Relaxed structures: AlBiSe

In a sheet of AlBiSe, one Bi atom in 12 was replaced by Te or Pb. All runs used one cell of 36 atoms, in which the atoms and the in-plane lattice relaxed.

A sheet of AlBiSe, relaxed in r2SCAN:
36
Lattice="11.9639 7.5983 0 -11.9639 7.5983 0 0 0 16.162" pbc="T T F"
Se -4.985 3.94 6.508
Se -0.997 3.94 6.508
Se 2.991 3.94 6.508
Se -4.985 11.539 6.508
Se -0.997 11.539 6.508
Se 2.991 11.539 6.508
Bi -10.967 7.632 6.971
Bi -6.979 7.632 6.971
Bi -2.991 7.632 6.971
Bi 0.997 7.632 6.971
Bi 4.985 7.632 6.971
Bi 8.973 7.632 6.971
Al -2.991 2.723 7.383
Al 0.997 2.723 7.383
Al -6.979 10.322 7.383
Al -2.991 10.322 7.383
Al 0.997 10.322 7.383
Al 4.985 10.322 7.383
Al -4.985 4.875 8.779
Al -0.997 4.875 8.779
Al 2.991 4.875 8.779
Al 6.979 4.875 8.779
Al -0.997 12.473 8.779
Al 2.991 12.473 8.779
Bi -8.973 7.565 9.191
Bi -4.985 7.565 9.191
Bi -0.997 7.565 9.191
Bi 2.991 7.565 9.191
Bi 6.979 7.565 9.191
Bi 10.967 7.565 9.191
Se -2.991 3.658 9.654
Se 0.997 3.658 9.654
Se 4.985 3.658 9.654
Se -2.991 11.256 9.654
Se 0.997 11.256 9.654
Se 4.985 11.256 9.654

A sheet of AlBiSe, relaxed in PBEsol:
36
Lattice="11.8546 7.3747 0 -11.8546 7.3747 0 0 0 16.162" pbc="T T F"
Se -4.939 3.863 6.497
Se -0.988 3.863 6.497
Se 2.964 3.863 6.497
Se -4.939 11.237 6.497
Se -0.988 11.237 6.497
Se 2.964 11.237 6.497
Bi -10.867 7.306 6.967
Bi -6.915 7.306 6.967
Bi -2.964 7.306 6.967
Bi 0.988 7.306 6.967
Bi 4.939 7.306 6.967
Bi 8.891 7.306 6.967
Al -2.964 2.618 7.374
Al 0.988 2.618 7.374
Al -6.915 9.992 7.374
Al -2.964 9.992 7.374
Al 0.988 9.992 7.374
Al 4.939 9.992 7.374
Al -4.939 4.757 8.788
Al -0.988 4.757 8.788
Al 2.964 4.757 8.788
Al 6.915 4.757 8.788
Al -0.988 12.132 8.788
Al 2.964 12.132 8.788
Bi -8.891 7.444 9.195
Bi -4.939 7.444 9.195
Bi -0.988 7.444 9.195
Bi 2.964 7.444 9.195
Bi 6.915 7.444 9.195
Bi 10.867 7.444 9.195
Se -2.964 3.512 9.665
Se 0.988 3.512 9.665
Se 4.939 3.512 9.665
Se -2.964 10.887 9.665
Se 0.988 10.887 9.665
Se 4.939 10.887 9.665

Te substituting for Bi in a sheet of AlBiSe, 1 in 12, relaxed in r2SCAN:
36
Lattice="11.8389 7.6062 0 -11.8389 7.6062 0 0 0 16.162" pbc="T T F"
Se -4.946 3.988 6.497
Se -1.002 3.976 6.523
Se 2.96 3.977 6.515
Se 2.96 11.527 6.489
Se -4.917 11.582 6.523
Se -0.974 11.594 6.497
Bi -10.883 7.651 6.917
Bi -6.875 7.651 6.917
Bi -2.849 7.664 6.943
Bi 8.768 7.664 6.943
Bi 0.861 7.643 6.959
Bi 5.058 7.643 6.959
Al -2.987 2.738 7.384
Al 0.968 2.723 7.37
Al -6.887 10.329 7.37
Al -2.933 10.344 7.384
Al 0.969 10.34 7.383
Al 4.951 10.34 7.383
Al 2.96 4.799 8.8
Al -4.939 4.906 8.78
Al -0.998 4.89 8.808
Al 6.917 4.89 8.808
Al -0.98 12.512 8.78
Al 2.96 12.487 8.757
Bi -8.879 7.573 9.141
Te 2.96 7.353 9.189
Bi -4.913 7.594 9.164
Bi 10.833 7.594 9.164
Bi -0.949 7.566 9.296
Bi 6.868 7.566 9.296
Se 0.987 3.633 9.667
Se 4.932 3.633 9.667
Se -2.977 3.655 9.666
Se -2.943 11.262 9.666
Se 0.99 11.268 9.657
Se 4.929 11.268 9.657

Te substituting for Bi in a sheet of AlBiSe, 1 in 12, relaxed in PBEsol:
36
Lattice="11.7091 7.3813 0 -11.7091 7.3813 0 0 0 16.162" pbc="T T F"
Se -4.887 3.908 6.49
Se -0.998 3.898 6.516
Se 2.927 3.891 6.483
Se 2.927 11.205 6.477
Se -4.856 11.28 6.516
Se -0.968 11.289 6.49
Bi -10.77 7.323 6.901
Bi -6.794 7.323 6.901
Bi -2.812 7.334 6.952
Bi 0.792 7.311 6.953
Bi 5.062 7.311 6.953
Bi 8.667 7.334 6.952
Al -2.953 2.628 7.39
Al 0.955 2.615 7.357
Al -6.809 9.996 7.357
Al -2.902 10.009 7.39
Al 0.947 10.004 7.38
Al 4.907 10.004 7.38
Al 2.927 4.686 8.774
Al -4.889 4.789 8.791
Al -0.992 4.779 8.82
Al 6.847 4.779 8.82
Al 2.927 12.14 8.759
Al -0.966 12.17 8.791
Te 2.927 7.252 9.12
Bi -8.782 7.446 9.138
Bi -4.877 7.473 9.173
Bi 10.731 7.473 9.173
Bi -0.942 7.444 9.335
Bi 6.797 7.444 9.335
Se -2.948 3.512 9.686
Se 0.982 3.501 9.669
Se 4.873 3.501 9.669
Se -2.907 10.893 9.686
Se 0.981 10.891 9.67
Se 4.873 10.891 9.67

Pb substituting for Bi in a sheet of AlBiSe, 1 in 12, relaxed in r2SCAN:
36
Lattice="11.6725 7.6837 0 -11.6725 7.6837 0 0 0 16.162" pbc="T T F"
Se -4.856 4.039 6.484
Se -0.974 3.982 6.503
Se 2.918 3.984 6.515
Se -4.862 11.666 6.503
Se -0.98 11.723 6.484
Se 2.918 11.759 6.451
Bi -10.751 7.732 6.933
Bi -6.757 7.732 6.933
Bi 1.119 7.787 6.856
Bi 4.717 7.787 6.856
Bi -2.785 7.754 7.006
Bi 8.621 7.754 7.006
Al 0.993 10.469 7.329
Al 4.843 10.469 7.329
Al 0.983 2.736 7.384
Al -2.94 2.774 7.399
Al -6.82 10.419 7.384
Al -2.896 10.458 7.399
Al -4.861 4.941 8.771
Al -0.92 4.873 8.798
Al 6.756 4.873 8.798
Al 2.918 4.953 8.839
Al -0.976 12.625 8.771
Al 2.918 12.619 8.752
Bi -8.754 7.626 9.169
Bi -4.821 7.628 9.217
Bi -0.754 7.578 9.215
Bi 6.59 7.578 9.215
Bi 10.658 7.628 9.217
Pb 2.918 7.694 9.417
Se 0.974 11.366 9.631
Se 4.862 11.366 9.631
Se 0.973 3.579 9.681
Se 4.864 3.579 9.681
Se -2.919 3.699 9.679
Se -2.917 11.383 9.679

Pb substituting for Bi in a sheet of AlBiSe, 1 in 12, relaxed in PBEsol:
36
Lattice="11.5239 7.4777 0 -11.5239 7.4777 0 0 0 16.162" pbc="T T F"
Se 2.881 11.472 6.427
Se -0.967 3.923 6.502
Se 2.881 3.919 6.488
Se -4.789 3.98 6.477
Se -4.795 11.401 6.502
Se -0.973 11.458 6.477
Bi 1.088 7.48 6.835
Bi 4.674 7.48 6.835
Bi -10.635 7.434 6.902
Bi -6.651 7.434 6.902
Bi -2.727 7.457 7.04
Bi 8.489 7.457 7.04
Al 0.975 10.16 7.314
Al 4.787 10.16 7.314
Al 0.972 2.638 7.365
Al -2.905 2.68 7.408
Al -6.733 10.115 7.365
Al -2.857 10.158 7.408
Al 2.881 12.299 8.742
Al -4.805 4.841 8.784
Al -0.901 4.759 8.82
Al 6.663 4.759 8.82
Al 2.881 4.853 8.827
Al -0.957 12.319 8.784
Bi -8.643 7.511 9.139
Bi -4.787 7.524 9.233
Bi 10.549 7.524 9.233
Bi -0.703 7.453 9.252
Bi 6.465 7.453 9.252
Pb 2.881 7.591 9.386
Se 0.966 11.014 9.635
Se 4.796 11.014 9.635
Se 0.976 3.431 9.683
Se 4.785 3.431 9.683
Se -2.887 3.569 9.705
Se -2.875 11.047 9.705
